Relaxed structures: ScFeC2

Films of ScFeC2 with (100) faces were cut to different thicknesses. Each has the bulk's composition, and bare surfaces. The in-plane lattice was held at the bulk's, and all atoms relaxed.

ScFeC2 (P4/nmm), spin-polarized, relaxed in r2SCAN:
{"group": "P4/nmm", "origin": 2, "cell": {"a": 3.322, "c": 7.489}, "sites": [["C", "2c", 0.25, 0.25, 0.1726], ["C", "2c", 0.25, 0.25, 0.3576], ["Fe", "2a", 0.25, 0.75, 0], ["Sc", "2c", 0.25, 0.25, 0.6523]]}

The (100) surface of ScFeC2 (P4/nmm), 5.0 Å film, spin-polarized, relaxed in r2SCAN:
12
Lattice="3.3225 0 0 0 7.4894 0 0 0 16.3089" pbc="T T F"
C 0 2.661 6.393
Fe 1.661 7.487 6.462
Sc 0 4.917 6.623
C 0 1.39 6.65
Sc 1.661 2.504 8.154
C 1.661 4.669 8.154
C 1.661 6.092 8.154
Fe 0 7.447 8.154
C 0 1.39 9.659
Sc 0 4.917 9.686
Fe 1.661 7.487 9.847
C 0 2.661 9.916

The (100) surface of ScFeC2 (P4/nmm), 5.0 Å film, spin-polarized, relaxed in PBEsol:
12
Lattice="3.3105 0 0 0 7.2295 0 0 0 16.3089" pbc="T T F"
C 0 2.544 6.434
Fe 1.655 0.059 6.512
C 0 1.233 6.648
Sc 0 4.74 6.64
Sc 1.655 2.408 8.154
C 1.655 4.573 8.154
C 1.655 6.012 8.154
Fe 0 7.156 8.154
C 0 1.233 9.661
Sc 0 4.74 9.669
Fe 1.655 0.059 9.797
C 0 2.544 9.875

The (100) surface of ScFeC2 (P4/nmm), 6.6 Å film, spin-polarized, relaxed in r2SCAN:
16
Lattice="3.3225 0 0 0 7.4894 0 0 0 17.9633" pbc="T T F"
Fe 1.661 0.197 6.446
C 0 2.811 6.392
C 0 1.541 6.662
Sc 0 5.069 6.658
Fe 0 0.062 8.064
C 1.661 4.829 8.142
Sc 1.661 2.651 8.153
C 1.661 6.246 8.154
C 0 1.244 9.81
C 0 2.66 9.822
Sc 0 4.839 9.811
Fe 1.661 7.427 9.9
Sc 1.661 2.421 11.305
C 1.661 5.949 11.301
Fe 0 7.293 11.518
C 1.661 4.679 11.571

The (100) surface of ScFeC2 (P4/nmm), 6.6 Å film, spin-polarized, relaxed in PBEsol:
16
Lattice="3.3105 0 0 0 7.2295 0 0 0 17.9633" pbc="T T F"
C 0 2.64 6.431
Fe 1.655 0.224 6.511
Sc 0 4.837 6.649
C 0 1.324 6.679
Fe 0 0.037 8.136
C 1.655 4.705 8.122
C 1.655 6.151 8.124
Sc 1.655 2.519 8.154
C 0 1.079 9.839
C 0 2.525 9.842
Sc 0 4.711 9.809
Fe 1.655 7.193 9.828
Sc 1.655 2.393 11.314
C 1.655 5.905 11.285
C 1.655 4.59 11.532
Fe 0 7.006 11.452

The (100) surface of ScFeC2 (P4/nmm), 8.3 Å film, spin-polarized, relaxed in r2SCAN:
20
Lattice="3.3225 0 0 0 7.4894 0 0 0 19.6178" pbc="T T F"
C 0 2.696 6.392
Fe 1.661 0.095 6.455
C 0 1.43 6.664
Sc 0 4.965 6.65
C 1.661 4.734 8.129
C 1.661 6.149 8.143
Fe 0 7.448 8.06
Sc 1.661 2.548 8.193
C 0 1.179 9.809
C 0 2.585 9.809
Sc 0 4.802 9.809
Fe 1.661 7.393 9.809
Sc 1.661 2.548 11.425
C 1.661 4.734 11.489
C 1.661 6.149 11.474
Fe 0 7.448 11.557
C 0 1.43 12.954
Sc 0 4.965 12.967
Fe 1.661 0.095 13.163
C 0 2.696 13.226

The (100) surface of ScFeC2 (P4/nmm), 8.3 Å film, spin-polarized, relaxed in PBEsol:
20
Lattice="3.3105 0 0 0 7.2295 0 0 0 19.6178" pbc="T T F"
C 0 2.567 6.431
Fe 1.655 0.13 6.498
Sc 0 4.771 6.649
C 0 1.258 6.671
C 1.655 4.633 8.12
Fe 0 7.185 8.107
Sc 1.655 2.454 8.182
C 1.655 6.074 8.158
C 0 1.038 9.809
C 0 2.468 9.809
Sc 0 4.668 9.809
Fe 1.655 7.133 9.809
Sc 1.655 2.454 11.436
C 1.655 4.633 11.497
C 1.655 6.074 11.46
Fe 0 7.185 11.511
C 0 1.258 12.947
Sc 0 4.771 12.969
Fe 1.655 0.13 13.119
C 0 2.567 13.187

The (100) surface of ScFeC2 (P4/nmm), 9.9 Å film, spin-polarized, relaxed in r2SCAN:
24
Lattice="3.3225 0 0 0 7.4894 0 0 0 21.2722" pbc="T T F"
Fe 1.661 0.21 6.446
C 0 2.804 6.389
C 0 1.539 6.658
Sc 0 5.068 6.669
Fe 0 0.054 8.04
C 1.661 4.838 8.134
Sc 1.661 2.639 8.202
C 1.661 6.255 8.154
Fe 1.661 0.006 9.788
C 0 1.27 9.789
C 0 2.676 9.804
Sc 0 4.893 9.845
Sc 1.661 2.596 11.427
C 1.661 4.813 11.469
C 1.661 6.22 11.484
Fe 0 7.483 11.484
C 0 1.235 13.119
C 0 2.652 13.138
Sc 0 4.85 13.071
Fe 1.661 7.435 13.232
Sc 1.661 2.422 14.604
C 1.661 5.951 14.614
Fe 0 7.279 14.826
C 1.661 4.685 14.883

The (100) surface of ScFeC2 (P4/nmm), 9.9 Å film, spin-polarized, relaxed in PBEsol:
24
Lattice="3.3105 0 0 0 7.2295 0 0 0 21.2722" pbc="T T F"
C 0 2.641 6.433
Fe 1.655 0.219 6.484
C 0 1.333 6.674
Sc 0 4.846 6.658
Fe 0 0.025 8.101
C 1.655 4.709 8.119
C 1.655 6.152 8.131
Sc 1.655 2.533 8.191
C 0 1.103 9.832
C 0 2.535 9.804
Sc 0 4.728 9.837
Fe 1.655 7.215 9.781
Sc 1.655 2.502 11.436
C 1.655 6.126 11.44
Fe 0 0.015 11.491
C 1.655 4.694 11.468
C 0 1.078 13.142
Sc 0 4.697 13.081
C 0 2.52 13.153
Fe 1.655 7.204 13.172
Sc 1.655 2.384 14.614
C 1.655 5.897 14.598
C 1.655 4.588 14.839
Fe 0 7.011 14.788
